Relaxed structures: Sc3Cd

Films of Sc3Cd with (0001) faces were cut to different thicknesses. Each has the bulk's composition, and bare surfaces. The in-plane lattice was held at the bulk's, and all atoms relaxed.

Sc3Cd (P63/mmc), relaxed in PBE (VASP):
{"group": "P6_3/mmc", "cell": {"a": 6.42, "c": 5.187}, "sites": [["Cd", "2d", "1/3", "2/3", 0.75], ["Sc", "6h", 0.1689, 0.3378, 0.25]]}

The (0001) surface of Sc3Cd (P63/mmc), 7.8 Å film, relaxed in PBE (VASP):
12
Lattice="6.4207 0 0 -3.2104 5.5605 0 0 0 18.186" pbc="T T F"
Sc 0 1.885 6.466
Sc -1.578 4.618 6.466
Sc 1.578 4.618 6.466
Cd 3.21 1.854 6.587
Sc 1.604 0.926 9.093
Sc 4.817 0.926 9.093
Cd 0 3.707 9.093
Sc 3.21 3.708 9.093
Cd 3.21 1.854 11.599
Sc 0 1.885 11.72
Sc -1.578 4.618 11.72
Sc 1.578 4.618 11.72

The (0001) surface of Sc3Cd (P63/mmc), 10.4 Å film, relaxed in PBE (VASP):
16
Lattice="6.4207 0 0 -3.2104 5.5605 0 0 0 20.7789" pbc="T T F"
Sc 0 1.886 6.461
Sc -1.577 4.617 6.461
Sc 1.577 4.617 6.461
Cd 3.21 1.854 6.582
Sc 1.614 0.932 9.077
Sc 4.807 0.932 9.077
Cd 0 3.707 9.083
Sc 3.21 3.697 9.077
Sc 0 1.863 11.702
Cd 3.21 1.854 11.696
Sc -1.597 4.629 11.702
Sc 1.597 4.629 11.702
Cd 0 3.707 14.197
Sc 1.633 0.943 14.318
Sc 4.787 0.943 14.318
Sc 3.21 3.674 14.318

The (0001) surface of Sc3Cd (P63/mmc), 13.0 Å film, relaxed in PBE (VASP):
20
Lattice="6.4207 0 0 -3.2104 5.5605 0 0 0 23.3719" pbc="T T F"
Sc 0 1.885 6.464
Sc -1.577 4.618 6.464
Sc 1.577 4.618 6.464
Cd 3.21 1.854 6.586
Sc 1.615 0.933 9.074
Sc 4.805 0.933 9.074
Cd 0 3.707 9.083
Sc 3.21 3.695 9.074
Sc 0 1.875 11.686
Cd 3.21 1.854 11.686
Sc -1.587 4.623 11.686
Sc 1.587 4.623 11.686
Sc 1.615 0.933 14.298
Sc 4.805 0.933 14.298
Cd 0 3.707 14.289
Sc 3.21 3.695 14.298
Cd 3.21 1.854 16.786
Sc 0 1.885 16.907
Sc -1.577 4.618 16.907
Sc 1.577 4.618 16.907

The (0001) surface of Sc3Cd (P63/mmc), 15.6 Å film, relaxed in PBE (VASP):
24
Lattice="6.4207 0 0 -3.2104 5.5605 0 0 0 25.9649" pbc="T T F"
Sc 0 1.886 6.468
Sc -1.577 4.618 6.468
Sc 1.577 4.618 6.468
Cd 3.21 1.854 6.588
Sc 1.616 0.933 9.078
Sc 4.805 0.933 9.078
Cd 0 3.707 9.085
Sc 3.21 3.694 9.078
Sc 0 1.877 11.684
Cd 3.21 1.854 11.684
Sc -1.585 4.622 11.684
Sc 1.585 4.622 11.684
Sc 1.626 0.939 14.281
Sc 4.795 0.939 14.281
Cd 0 3.707 14.281
Sc 3.21 3.683 14.281
Sc 0 1.866 16.887
Cd 3.21 1.854 16.88
Sc -1.594 4.627 16.887
Sc 1.594 4.627 16.887
Cd 0 3.707 19.377
Sc 1.633 0.943 19.497
Sc 4.788 0.943 19.497
Sc 3.21 3.675 19.497
